Relaxed structures: CdS

In CdS, every Cd atom was replaced by Zn or Hg. Each began in the structure of CdS, and the atoms and the lattice relaxed within its symmetry.

HgS (P63mc), held on the lattice of CdS, relaxed in PBEsol (VASP):
{"group": "P6_3mc", "cell": {"a": 4.13, "c": 6.721}, "sites": [["Hg", "2b", "1/3", "2/3", 0], ["S", "2b", "1/3", "2/3", 0.377]]}
